Magnetic moments of NaCoAlF6 (P321)

The starting structure is that of LiMgAlF6 (P321), with Mg replaced by Co, and Li replaced by Na.

VASP relaxed the atoms and the lattice in PBE+U, with PBE PAW potentials (F, Na_pv, Al, Co), a 520 eV cutoff, Gaussian smearing of 0.05 eV, U = 3.32 eV on Co d and 3×3×5 k-points along the computed cell's own vectors. r2SCAN was run once at that geometry, with no U, from the same starting spins. The spins are collinear and spin–orbit coupling is left out, so no moment has an orbital part. An atom's moment is the part within a sphere round it, so the atoms' moments needn't add up to the cell's. In a test, such moments on V to Ni lay typically 0.2 to 0.4 μB from measured ordered moments. In a test, a search of spin orders like the one below ended with antiparallel spins for three in four known antiferromagnets, and with parallel ones for seven in eight ferromagnets.

Computing times, on virtual CPUs of a shared server
Method | k-points | Work | Runs | Total CPU time
PBE+U (VASP) | 3×3×5 | 1 cell of 27 atoms, relaxed | 3 | 6 h
r2SCAN (VASP) | 3×3×5 | 1 cell of 27 atoms, fixed geometry | 1 | 2.9 h
A total includes any relaxation, mostly from another method's geometry, and further runs for band edges, spin states, other properties or references, whose cells and meshes can differ.

The PBE+U formation energy is against the pure elements, each relaxed by the same method but with no U on Co. It includes the fitted corrections of Wang et al. (2021) that the Materials Project uses: −0.462 eV for each F and −1.638 eV for each Co. In a test on known compounds, such values lay typically 0.05 eV per atom from measured enthalpies, and over 0.18 in one case of ten. It doesn't show whether the crystal is stable against other compounds.

The crystal is trigonal, P321 (No. 150), with a = 8.808 Å, c = 4.754 Å. These and the sites are of the conventional cell, and the computed one has 27 atoms.

Element | Site | Position | Spin moment in PBE+U (μB) | Spin moment in r2SCAN (μB)
F | 6g | 0.0793, 0.1994, 0.2120 | 0.02 | 0.03
F | 6g | 0.1369, 0.5768, 0.2610 | 0.02 | 0.03
F | 6g | 0.4715, 0.2105, 0.2875 | 0.02 | 0.03
Na | 3f | 0, 0.7014, 1/2 | 0.00 | 0.00
Al | 1a | 0, 0, 0 | 0.00 | 0.00
Al | 2d | 1/3, 2/3, 0.4892 | 0.00 | 0.00
Co | 3e | 0, 0.3596, 0 | 2.82 | 2.80

Property | Method and value
Net spin moment of the 27-atom cell | PBE+U gives 9.00 μB, r2SCAN gives 9.00 μB
Formation energy | PBE+U gives −3.180 eV/atom
Volume | PBE+U gives 11.83 Å³ per atom

In PBE+U the state given has parallel spins, and a gap at the computed k-points. Its spins started with sizes of 4 μB on Co. The crystal was first relaxed from a start with parallel spins, and one other pattern of signs was then tried at that geometry. The first state is the one given. The other had antiparallel spins that don't cancel, with a net moment of 3.00 μB for this cell, and lay within 1 meV per atom of Co of it, above or below. So small a difference leaves the true order open. The relaxation kept the symmetry of the atoms and their starting spins. Any distortions of under 0.02 Å were then averaged out.